Relaxed structures: SnGe2STe2

In SnGe2STe2, every Ge atom was replaced by Cd, Hg or Pb. Each began in the structure of SnGe2STe2, and the atoms and the lattice relaxed within its symmetry.

SnGe2STe2 (Imm2), unstable to distortion according to a learned potential, relaxed in PBEsol (VASP):
{"group": "Imm2", "cell": {"a": 4.101, "b": 5.931, "c": 12.658}, "sites": [["Ge", "2a", 0, 0, 0.3288], ["Ge", "2a", 0, 0, 0.6722], ["S", "2b", 0, 0.5, 0.667], ["Sn", "2a", 0, 0, 0.0281], ["Te", "2b", 0, 0.5, 0.3218], ["Te", "2b", 0, 0.5, 0.9821]]}

SnCd2STe2 (Imm2), unstable to distortion according to a learned potential, relaxed in PBEsol (VASP):
{"group": "Imm2", "cell": {"a": 4.171, "b": 6.008, "c": 12.397}, "sites": [["Cd", "2a", 0, 0, 0.3147], ["Cd", "2a", 0, 0, 0.6652], ["S", "2b", 0, 0.5, 0.6707], ["Sn", "2a", 0, 0, 0.0202], ["Te", "2b", 0, 0.5, 0.3308], ["Te", "2b", 0, 0.5, 0.9984]]}

SnHg2STe2 (Imm2), unstable to distortion according to a learned potential, relaxed in r2SCAN (VASP):
{"group": "Imm2", "cell": {"a": 4.204, "b": 6.068, "c": 12.784}, "sites": [["Hg", "2a", 0, 0, 0.3253], ["Hg", "2a", 0, 0, 0.6678], ["S", "2b", 0, 0.5, 0.6525], ["Sn", "2a", 0, 0, 0.0223], ["Te", "2b", 0, 0.5, 0.0037], ["Te", "2b", 0, 0.5, 0.3284]]}

SnHg2STe2 (Imm2), unstable to distortion according to a learned potential, relaxed in PBEsol (VASP):
{"group": "Imm2", "cell": {"a": 4.163, "b": 6.004, "c": 12.49}, "sites": [["Hg", "2a", 0, 0, 0.3218], ["Hg", "2a", 0, 0, 0.6661], ["S", "2b", 0, 0.5, 0.6586], ["Sn", "2a", 0, 0, 0.0222], ["Te", "2b", 0, 0.5, 0.0008], ["Te", "2b", 0, 0.5, 0.3304]]}

SnPb2STe2 (Imm2), relaxed in PBEsol (VASP):
{"group": "Imm2", "cell": {"a": 4.378, "b": 6.236, "c": 13.174}, "sites": [["Pb", "2a", 0, 0, 0.3127], ["Pb", "2a", 0, 0, 0.6672], ["S", "2b", 0, 0.5, 0.6623], ["Sn", "2a", 0, 0, 0.0166], ["Te", "2b", 0, 0.5, 0.347], ["Te", "2b", 0, 0.5, 0.9942]]}

SnCd2STe2 (Imm2), held on the lattice of SnGe2STe2, relaxed in r2SCAN (VASP):
{"group": "Imm2", "cell": {"a": 4.091, "b": 6.028, "c": 13.324}, "sites": [["Cd", "2a", 0, 0, 0.3147], ["Cd", "2a", 0, 0, 0.6662], ["S", "2b", 0, 0.5, 0.6683], ["Sn", "2a", 0, 0, 0.0217], ["Te", "2b", 0, 0.5, 0.0015], ["Te", "2b", 0, 0.5, 0.3275]]}

SnCd2STe2 (Imm2), held on the lattice of SnGe2STe2, relaxed in PBEsol (VASP):
{"group": "Imm2", "cell": {"a": 4.101, "b": 5.93, "c": 12.661}, "sites": [["Cd", "2a", 0, 0, 0.3148], ["Cd", "2a", 0, 0, 0.6654], ["S", "2b", 0, 0.5, 0.6698], ["Sn", "2a", 0, 0, 0.0201], ["Te", "2b", 0, 0.5, 0.3309], ["Te", "2b", 0, 0.5, 0.999]]}
